Relaxed structures: W2MoSi6

In W2MoSi6, one Mo atom in 4 was replaced by V or Nb. All runs used one cell of 36 atoms, in which the atoms and the lattice relaxed.

W2MoSi6 (C222), relaxed in r2SCAN+SOC:
{"group": "C222", "cell": {"a": 4.578, "b": 7.936, "c": 6.599}, "sites": [["Mo", "2b", 0, 0.5, 0], ["Si", "4g", 0, 0.163, 0], ["Si", "8l", 0.2462, 0.0818, 0.6672], ["W", "4k", 0.25, 0.25, 0.3332]]}

V substituting for Mo in W2MoSi6 (C222), 1 in 4, relaxed in r2SCAN+SOC:
{"group": "F222", "cell": {"a": 9.159, "b": 13.113, "c": 15.889}, "sites": [["Mo", "4a", 0, 0, 0], ["Mo", "8i", 0.25, 0, 0.75], ["Si", "8g", 0, 0, 0.1682], ["Si", "8g", 0, 0, 0.3334], ["Si", "16k", 0.1227, 0.1662, 0.7907], ["Si", "16k", 0.1228, 0.1662, 0.2906], ["Si", "16k", 0.1254, 0.1637, 0.4596], ["Si", "16k", 0.1273, 0.1668, 0.9596], ["Si", "16k", 0.247, 0.0003, 0.4197], ["V", "4b", 0, 0, 0.5], ["W", "16k", 0.1246, 0.1672, 0.1248], ["W", "16k", 0.1249, 0.1668, 0.6251]]}

Nb substituting for Mo in W2MoSi6 (C222), 1 in 4, relaxed in r2SCAN+SOC:
{"group": "F222", "cell": {"a": 9.21, "b": 13.156, "c": 15.936}, "sites": [["Mo", "4a", 0, 0, 0], ["Mo", "8i", 0.25, 0.001, 0.25], ["Nb", "4b", 0, 0, 0.5], ["Si", "8g", 0, 0, 0.1682], ["Si", "8g", 0, 0, 0.3312], ["Si", "16k", 0.1221, 0.1664, 0.2902], ["Si", "16k", 0.1239, 0.1664, 0.7905], ["Si", "16k", 0.1266, 0.1666, 0.959], ["Si", "16k", 0.1291, 0.1667, 0.4592], ["Si", "16k", 0.249, 0.0009, 0.0817], ["W", "16k", 0.1233, 0.1677, 0.1251], ["W", "16k", 0.126, 0.1667, 0.6257]]}
